Relaxed structures: Hf6O

One point defect at a time was put into Hf6O: O vacancy; O interstitial; H interstitial. The perfect cell has 42 atoms. Its lattice was held, and the atoms relaxed.

A neutral O vacancy in Hf6O (P-31c), 42-atom cell, relaxed in r2SCAN:
{"group": "R32", "cell": {"a": 9.614, "c": 30.568}, "sites": [["Hf", "18f", 0.1096, 0.5559, 0.9568], ["Hf", "18f", 0.1098, 0.2209, 0.7903], ["Hf", "18f", 0.1099, 0.2208, 0.4572], ["Hf", "18f", 0.1101, 0.556, 0.6234], ["Hf", "18f", 0.1106, 0.8882, 0.6238], ["Hf", "18f", 0.1107, 0.8892, 0.1236], ["O", "6c", 0, 0, 0.1665], ["O", "9d", 0, 0.6674, 0]]}

A neutral O vacancy in Hf6O (P-31c), 42-atom cell, relaxed in PBEsol:
{"group": "R32", "cell": {"a": 9.521, "c": 30.332}, "sites": [["Hf", "18f", 0.1096, 0.2204, 0.9573], ["Hf", "18f", 0.1097, 0.5556, 0.4567], ["Hf", "18f", 0.11, 0.2216, 0.2905], ["Hf", "18f", 0.1105, 0.5558, 0.1235], ["Hf", "18f", 0.1109, 0.8887, 0.6237], ["Hf", "18f", 0.111, 0.889, 0.1239], ["O", "6c", 0, 0, 0.3336], ["O", "9e", 0, 0.6672, 0.5]]}

A neutral O interstitial in Hf6O (P-31c), 42-atom cell, relaxed in r2SCAN:
{"group": "R32", "cell": {"a": 9.614, "c": 30.568}, "sites": [["Hf", "18f", 0.109, 0.8885, 0.7904], ["Hf", "18f", 0.1096, 0.2227, 0.29], ["Hf", "18f", 0.1101, 0.5542, 0.6235], ["Hf", "18f", 0.1102, 0.2211, 0.1232], ["Hf", "18f", 0.1103, 0.8893, 0.457], ["Hf", "18f", 0.1109, 0.5554, 0.29], ["O", "3a", 0, 0, 0], ["O", "3b", 0, 0, 0.5], ["O", "6c", 0, 0, 0.1662], ["O", "9d", 0, 0.3325, 0]]}

A neutral O interstitial in Hf6O (P-31c), 42-atom cell, relaxed in PBEsol:
{"group": "R32", "cell": {"a": 9.521, "c": 30.332}, "sites": [["Hf", "18f", 0.1096, 0.5542, 0.1237], ["Hf", "18f", 0.1096, 0.8886, 0.2906], ["Hf", "18f", 0.11, 0.2223, 0.7899], ["Hf", "18f", 0.1107, 0.2217, 0.6233], ["Hf", "18f", 0.1107, 0.8888, 0.1234], ["Hf", "18f", 0.1108, 0.2216, 0.957], ["O", "3a", 0, 0, 0], ["O", "3b", 0, 0, 0.5], ["O", "6c", 0, 0, 0.3339], ["O", "9e", 0, 0.3338, 0.5]]}

A neutral H interstitial in Hf6O (P-31c), 42-atom cell, relaxed in r2SCAN:
{"group": "R32", "cell": {"a": 9.614, "c": 30.568}, "sites": [["H", "3a", 0, 0, 0], ["Hf", "18f", 0.1071, 0.5533, 0.6238], ["Hf", "18f", 0.1098, 0.8893, 0.7904], ["Hf", "18f", 0.11, 0.889, 0.4569], ["Hf", "18f", 0.1102, 0.5542, 0.9567], ["Hf", "18f", 0.1103, 0.8897, 0.1233], ["Hf", "18f", 0.1103, 0.2226, 0.6234], ["O", "3b", 0, 0, 0.5], ["O", "6c", 0, 0, 0.1663], ["O", "9d", 0, 0.3341, 0]]}

A neutral H interstitial in Hf6O (P-31c), 42-atom cell, relaxed in PBEsol:
{"group": "R32", "cell": {"a": 9.521, "c": 30.332}, "sites": [["H", "3b", 0, 0, 0.5], ["Hf", "18f", 0.1075, 0.5539, 0.1238], ["Hf", "18f", 0.1102, 0.8891, 0.2905], ["Hf", "18f", 0.1104, 0.8888, 0.9569], ["Hf", "18f", 0.1105, 0.5547, 0.4567], ["Hf", "18f", 0.1105, 0.2222, 0.1235], ["Hf", "18f", 0.1105, 0.2211, 0.6233], ["O", "3a", 0, 0, 0], ["O", "6c", 0, 0, 0.3337], ["O", "9e", 0, 0.334, 0.5]]}
